Orthorhombic RbFeVF6 from first principles

The starting structure is that of CsNiVF6 (Imma), with Ni replaced by Fe, and Cs replaced by Rb.

Method
VASP relaxed the atoms and the lattice in PBE+U, with PBE PAW potentials (F, V_pv, Fe_pv, Rb_sv), a 520 eV cutoff, Gaussian smearing of 0.05 eV, U = 3.25 eV on V d, U = 5.3 eV on Fe d and 4×4×4 k-points along the computed cell's own vectors. r2SCAN was run once at that geometry, with no U, from the same starting spins. The spins are collinear and spin–orbit coupling is left out, so no moment has an orbital part. An atom's moment is the part within a sphere round it, so the atoms' moments needn't add up to the cell's. In a test, such moments on V to Ni lay typically 0.2 to 0.4 μB from measured ordered moments. In a test, a search of spin orders like the one below ended with antiparallel spins for three in four known antiferromagnets, and with parallel ones for seven in eight ferromagnets.

Computing times, on virtual CPUs of a shared Intel Xeon server
Method | k-points | Work | Runs | Total CPU time
PBE+U (VASP) | 4×4×4 | 1 cell of 18 atoms, relaxed | 8 | 46 h
r2SCAN (VASP) | 4×4×4 | 1 cell of 18 atoms, fixed geometry | 1 | 22 h
A total includes any relaxation, mostly from another method's geometry, and further runs for band edges, spin states, other properties or references, whose cells and meshes can differ.

The PBE+U formation energy is against the pure elements, each relaxed by the same method but with no U on V or Fe. It includes the fitted corrections of Wang et al. (2021) that the Materials Project uses: −0.462 eV for each F, −1.700 eV for each V and −2.256 eV for each Fe. In a test on known compounds, such values lay typically 0.05 eV per atom from measured enthalpies, and over 0.18 in one case of ten. It doesn't show whether the crystal is stable against other compounds.

Structure
The crystal is orthorhombic (Imma). Its 18-atom cell in extended XYZ format, in Å:
18
Lattice="-3.6606 3.8324 5.3279 3.6606 -3.8324 5.3279 3.6606 3.8324 -5.3279" pbc="T T T"
F 3.661 1.916 0.607
F 0 5.749 1.803
F 2.256 3.518 -1.322
F 1.404 4.146 4.005
F 1.404 -0.314 4.005
F -1.404 4.146 4.005
F 0 1.916 4.721
F 3.661 -1.916 3.525
F 1.404 0.314 6.65
F 2.257 -0.314 1.322
F 2.256 4.146 1.322
F 5.065 -0.314 1.322
V 3.661 0 0
V 0 0 5.328
Fe 1.83 -1.916 2.664
Fe 1.83 1.916 -2.664
Rb 0 1.916 1.229
Rb 3.661 1.916 4.099

Spin moments in μB, in the same order of atoms:
PBE+U: 0.00 0.00 −0.01 0.01 0.02 −0.02 0.00 0.00 −0.01 0.01 0.02 −0.02 1.90 −1.90 3.78 −3.78 0.00 0.00
r2SCAN: 0.00 0.00 −0.03 0.03 0.03 −0.03 0.00 0.00 −0.03 0.03 0.03 −0.03 1.93 −1.93 3.76 −3.76 0.00 0.00

Results
Property | Method and value
Net spin moment of the 18-atom cell | PBE+U gives 0.00 μB, r2SCAN gives 0.00 μB
Formation energy | PBE+U gives −3.027 eV/atom
Volume | PBE+U gives 16.61 Å³ per atom

In PBE+U the state given has antiparallel spins that cancel, and a gap at the computed k-points. Its spins started with sizes of 3 μB on V and 5 μB on Fe. The crystal was first relaxed from a start with parallel spins, and two other patterns of signs were then tried at that geometry. The lower lay 47 meV per atom of Fe or V below the first state, so it was relaxed in its turn and is the one given. The first had parallel spins, with a net moment of 12.00 μB for this cell. An order that wasn't tried may lie lower. The relaxation kept the symmetry of the atoms and their starting spins. Any distortions of under 0.02 Å were then averaged out.